Relaxed structures: Mg2Sc2Au3Zn

One point defect at a time was put into Mg2Sc2Au3Zn: Au-on-Zn antisite; Au vacancy (site 3 of 3). The perfect cell has 32 atoms. Its lattice was held, and the atoms relaxed.

Mg2Sc2Au3Zn (P-4m2), relaxed in PBEsol:
{"group": "P-4m2", "cell": {"a": 4.648, "c": 6.591}, "sites": [["Au", "1a", 0, 0, 0], ["Au", "1b", 0.5, 0.5, 0], ["Au", "1c", 0.5, 0.5, 0.5], ["Mg", "2g", 0, 0.5, 0.7497], ["Sc", "2g", 0, 0.5, 0.2496], ["Zn", "1d", 0, 0, 0.5]]}

A neutral Au-on-Zn antisite in Mg2Sc2Au3Zn (P-4m2), 32-atom cell, relaxed in r2SCAN:
{"group": "I-4m2", "cell": {"a": 9.351, "c": 13.281}, "sites": [["Au", "2a", 0, 0, 0], ["Au", "2c", 0, 0.5, 0.25], ["Au", "2d", 0, 0.5, 0.75], ["Au", "4e", 0, 0, 0.2548], ["Au", "8g", 0.2458, 0.2458, 0.5], ["Au", "8h", 0.2497, 0.2503, 0.75], ["Mg", "8i", 0, 0.2495, 0.1244], ["Mg", "8i", 0, 0.2514, 0.6253], ["Sc", "8i", 0, 0.2487, 0.8752], ["Sc", "8i", 0, 0.2513, 0.3745], ["Zn", "2b", 0, 0, 0.5], ["Zn", "4f", 0, 0.5, 0.5004]]}

A neutral Au-on-Zn antisite in Mg2Sc2Au3Zn (P-4m2), 32-atom cell, relaxed in PBEsol:
{"group": "I-4m2", "cell": {"a": 9.296, "c": 13.182}, "sites": [["Au", "2a", 0, 0, 0], ["Au", "2c", 0, 0.5, 0.25], ["Au", "2d", 0, 0.5, 0.75], ["Au", "4e", 0, 0, 0.254], ["Au", "8g", 0.2466, 0.2466, 0.5], ["Au", "8h", 0.2499, 0.2501, 0.75], ["Mg", "8i", 0, 0.2495, 0.1245], ["Mg", "8i", 0, 0.2513, 0.6252], ["Sc", "8i", 0, 0.249, 0.8751], ["Sc", "8i", 0, 0.251, 0.3746], ["Zn", "2b", 0, 0, 0.5], ["Zn", "4f", 0, 0.5, 0.5002]]}

A neutral Au vacancy (site 3 of 3) in Mg2Sc2Au3Zn (P-4m2), 32-atom cell, relaxed in r2SCAN:
{"group": "I-4m2", "cell": {"a": 9.351, "c": 13.281}, "sites": [["Au", "2a", 0, 0, 0], ["Au", "2b", 0, 0, 0.5], ["Au", "2d", 0, 0.5, 0.75], ["Au", "4e", 0, 0, 0.2507], ["Au", "4f", 0, 0.5, 0.0026], ["Au", "8g", 0.2475, 0.2475, 0.5], ["Mg", "8i", 0, 0.2511, 0.6256], ["Mg", "8i", 0, 0.2513, 0.1256], ["Sc", "8i", 0, 0.2493, 0.8766], ["Sc", "8i", 0, 0.2527, 0.3735], ["Zn", "8h", 0.2496, 0.2504, 0.75]]}

A neutral Au vacancy (site 3 of 3) in Mg2Sc2Au3Zn (P-4m2), 32-atom cell, relaxed in PBEsol:
{"group": "I-4m2", "cell": {"a": 9.296, "c": 13.182}, "sites": [["Au", "2a", 0, 0, 0], ["Au", "2b", 0, 0, 0.5], ["Au", "2d", 0, 0.5, 0.75], ["Au", "4e", 0, 0, 0.251], ["Au", "4f", 0, 0.5, 0.0009], ["Au", "8g", 0.2477, 0.2477, 0.5], ["Mg", "8i", 0, 0.2508, 0.6253], ["Mg", "8i", 0, 0.2525, 0.1262], ["Sc", "8i", 0, 0.2487, 0.8766], ["Sc", "8i", 0, 0.2529, 0.3735], ["Zn", "8h", 0.2485, 0.2515, 0.75]]}
